Relaxed structures: CoNiCuSn

Films of CoNiCuSn with (010) faces were cut to different thicknesses. Each has the bulk's composition, and bare surfaces. Indices refer to the conventional cell of the ordered crystal (P21/m). The in-plane lattice was held at the bulk's, and all atoms relaxed.

The (010) surface of CoNiCuSn (P21/m), 4.3 Å film, spin-polarized, relaxed in PBE (VASP):
8
Lattice="5.3498 -0.0002 0 -0.1025 4.7124 0 0 0 15.1382" pbc="T T F"
Sn 1.314 1.644 6.212
Cu 5.188 3.989 6.512
Ni 3.981 1.626 6.65
Co 2.686 4.026 6.685
Co 2.562 0.687 8.453
Ni 1.267 3.086 8.488
Cu 0.06 0.723 8.626
Sn 3.933 3.068 8.927

The (010) surface of CoNiCuSn (P21/m), 6.4 Å film, spin-polarized, relaxed in PBE (VASP):
12
Lattice="5.3498 -0.0002 0 -0.1025 4.7124 0 0 0 17.2764" pbc="T T F"
Sn 1.331 1.682 6.253
Cu 5.217 3.993 6.463
Ni 4 1.503 6.585
Co 2.601 4.096 6.66
Cu 0.079 0.71 8.638
Co 2.602 0.656 8.638
Sn 3.947 3.033 8.638
Ni 1.277 3.102 8.638
Co 2.601 4.096 10.616
Ni 4 1.503 10.691
Cu 5.217 3.993 10.814
Sn 1.331 1.682 11.023

The (010) surface of CoNiCuSn (P21/m), 8.6 Å film, spin-polarized, relaxed in PBE (VASP):
16
Lattice="5.3498 -0.0002 0 -0.1025 4.7124 0 0 0 19.4146" pbc="T T F"
Sn 1.304 1.71 6.258
Cu 5.179 4.021 6.453
Ni 3.963 1.559 6.574
Co 2.571 4.112 6.649
Cu 0.021 0.726 8.599
Co 2.626 0.658 8.62
Ni 1.233 3.173 8.622
Sn 3.897 3.057 8.66
Ni 4.014 1.539 10.793
Sn 1.351 1.655 10.754
Cu 5.226 3.986 10.816
Co 2.621 4.054 10.795
Co 2.676 0.601 12.766
Ni 1.284 3.154 12.841
Cu 0.068 0.692 12.961
Sn 3.944 3.002 13.157
